Relaxed structures: HfTaW2Si2

Films of HfTaW2Si2 with (110) faces were cut to different thicknesses. Each has the bulk's composition, and bare surfaces. Indices refer to the conventional cell of the ordered crystal (Fmm2). The in-plane lattice was held at the bulk's, and all atoms relaxed.

The (110) surface of HfTaW2Si2 (Fmm2), 4.4 Å film, relaxed in r2SCAN:
12
Lattice="5.0423 0 0 0 8.4922 0 0 0 16.578" pbc="T T F"
Hf 3.673 5.705 6.989
Si 1.14 6.557 7.028
Si 1.121 1.982 7.113
W 2.696 0.016 7.299
Ta 3.636 2.711 7.276
W 1.235 4.26 8.167
W 0.001 0.014 8.411
W 3.583 4.263 9.279
Ta 2.642 6.957 9.302
Si 0.096 2.311 9.55
Si 0.115 6.228 9.465
Hf 2.606 1.459 9.589

The (110) surface of HfTaW2Si2 (Fmm2), 4.4 Å film, relaxed in PBEsol:
12
Lattice="5.0261 0 0 0 8.4487 0 0 0 16.578" pbc="T T F"
Hf 3.661 5.674 6.997
Si 1.134 6.53 7.023
Si 1.116 1.97 7.097
W 2.694 0.021 7.31
Ta 3.626 2.686 7.277
W 1.22 4.24 8.16
W 0.012 0.015 8.418
W 3.564 4.246 9.268
Ta 2.632 6.911 9.301
Si 0.116 6.195 9.481
Hf 2.597 1.45 9.581
Si 0.098 2.306 9.555

The (110) surface of HfTaW2Si2 (Fmm2), 6.5 Å film, relaxed in r2SCAN:
18
Lattice="5.0423 0 0 0 8.4922 0 0 0 18.7591" pbc="T T F"
Si 1.123 2.135 6.995
W 2.598 8.486 7.037
Hf 3.711 5.618 7.135
Si 1.2 6.404 7.062
Ta 3.612 2.812 7.342
W 5.02 8.489 8.023
W 1.396 4.259 8.56
Hf 2.505 1.422 9.38
Si 5.026 2.252 9.38
Si 5.026 6.268 9.38
Ta 2.505 7.068 9.38
W 3.613 4.259 10.199
W 5.031 8.489 10.736
Ta 1.398 2.812 11.417
Hf 1.299 5.618 11.624
Si 3.81 6.404 11.697
W 2.411 8.486 11.722
Si 3.886 2.135 11.764

The (110) surface of HfTaW2Si2 (Fmm2), 6.5 Å film, relaxed in PBEsol:
18
Lattice="5.0261 0 0 0 8.4487 0 0 0 18.7591" pbc="T T F"
Si 1.131 2.147 6.98
Si 1.194 6.368 7.049
W 2.592 0.009 7.053
Hf 3.69 5.554 7.184
Ta 3.623 2.76 7.322
W 5.014 0.004 8.021
W 1.389 4.248 8.571
Hf 2.497 1.426 9.38
Si 5.01 2.25 9.38
Si 5.01 6.247 9.38
Ta 2.497 7.035 9.38
W 3.605 4.248 10.188
W 5.005 0.004 10.738
Ta 1.37 2.76 11.437
Hf 1.303 5.554 11.575
W 2.401 0.009 11.706
Si 3.799 6.368 11.71
Si 3.862 2.147 11.779

The (110) surface of HfTaW2Si2 (Fmm2), 8.7 Å film, relaxed in r2SCAN:
24
Lattice="5.0423 0 0 0 8.4922 0 0 0 20.9401" pbc="T T F"
W 2.598 0.02 7.03
Si 1.122 2.133 7.041
Si 1.2 6.42 7.032
Hf 3.717 5.633 7.092
Ta 3.606 2.786 7.366
W 5 0.015 8.009
W 1.373 4.255 8.575
Si 5 6.321 9.318
Ta 2.457 7.067 9.327
Hf 2.49 1.363 9.44
Si 0.004 2.201 9.399
W 3.681 4.246 10.079
W 0.06 0 10.861
Hf 1.251 5.609 11.5
Si 3.737 6.447 11.542
Si 3.783 2.075 11.622
Ta 1.284 2.821 11.613
W 2.368 0.009 12.365
W 3.783 4.262 12.931
Ta 0.135 7.032 13.574
Hf 0.024 1.387 13.848
Si 2.541 2.174 13.908
W 1.143 4.266 13.91
Si 2.618 6.379 13.9

The (110) surface of HfTaW2Si2 (Fmm2), 8.7 Å film, relaxed in PBEsol:
24
Lattice="5.0261 0 0 0 8.4487 0 0 0 20.9401" pbc="T T F"
Si 1.13 2.144 7.026
Si 1.19 6.38 7.022
W 2.589 0.026 7.051
Hf 3.694 5.577 7.13
Ta 3.613 2.749 7.365
W 4.993 0.019 8.003
W 1.363 4.239 8.592
Si 4.984 6.295 9.319
Ta 2.449 7.034 9.328
Hf 2.478 1.361 9.446
Si 0.002 2.19 9.401
W 3.667 4.229 10.081
W 0.061 0.005 10.859
Hf 1.251 5.586 11.494
Si 3.726 6.414 11.539
Si 3.771 2.07 11.621
Ta 1.28 2.809 11.612
W 2.365 0.014 12.348
W 3.762 4.243 12.937
Ta 0.116 6.974 13.575
Hf 0.035 1.352 13.81
Si 2.538 2.156 13.918
W 1.14 4.251 13.89
Si 2.598 6.369 13.914
